Crystal record: PtS2F2 (C2/m)

This crystal was modelled from NiS2F2 (C2/m) by replacing Ni by Pt.

How was it computed?
Structure relaxed by r2SCAN+rVV10 in the program VASP. Also run on that structure: the hybrid HSE06 (VASP). Relaxed separately: rev-vdW-DF2 (VASP).

Computing times, on virtual CPUs of a shared Intel Xeon server
Method | k-points | One run
r2SCAN+rVV10 (VASP) | 14×14×5 | 3.7 min on 16 CPUs
rev-vdW-DF2 (VASP) | 14×14×5 | 2.3 min on 16 CPUs
OFR2 (VASP) | 14×14×5 | 2.1 min on 6 CPUs
HSE06 (VASP) | 12×12×4 | 25 min on 16 CPUs
One run is the wall time to compute the 5-atom cell from scratch, at fixed geometry with those k-points, plus any analysis of its bands, orbitals and charges, which differs between methods. HSE06 (VASP) takes its exact exchange from every second k-point along each axis.

An atom moved by 0.9 Å as the cell relaxed, so its bonds may not be those that it was built with. The cell's proportions changed by 29% as it relaxed. A machine-learned potential finds that this structure, once disturbed, distorts and gains at least 122 meV per atom. The formation energy's elemental references include the S8 molecule. HSE06 tends to make a metal's bands too wide and its moments too large, so a GGA is often nearer to measurement. The density of states is a broadened average over interpolated bands, and can be 20% or more from the value at the Fermi level itself.

Where are the atoms?
The crystal is monoclinic (C2/m). Its primitive cell in fractional coordinates:
a, b, c = 3.919, 3.919, 8.797 Å; α, β, γ = 107.04°, 107.04°, 47.09°
F 0.4517 0.4517 0.8469
F 0.5483 0.5483 0.1531
S 0.3704 0.3704 0.4295
S 0.6296 0.6296 0.5705
Pt 0 0 0

What does the calculation predict?
Formation energy (eV/atom): r2SCAN+rVV10 gives −0.489, rev-vdW-DF2 gives −0.428
Volume per atom (Å³): r2SCAN+rVV10 gives 18.75, rev-vdW-DF2 gives 19.07
Density of states at E_F (states/eV per atom): r2SCAN+rVV10 gives 0.44, HSE06 gives 0.27, rev-vdW-DF2 gives 0.49

It has no band gap in r2SCAN+rVV10, and the states at the Fermi level are mainly Pt d and S p. It has none in HSE06 either. Local-orbital LDA in the program SIESTA has no result, as its relaxation didn't settle in 14 steps.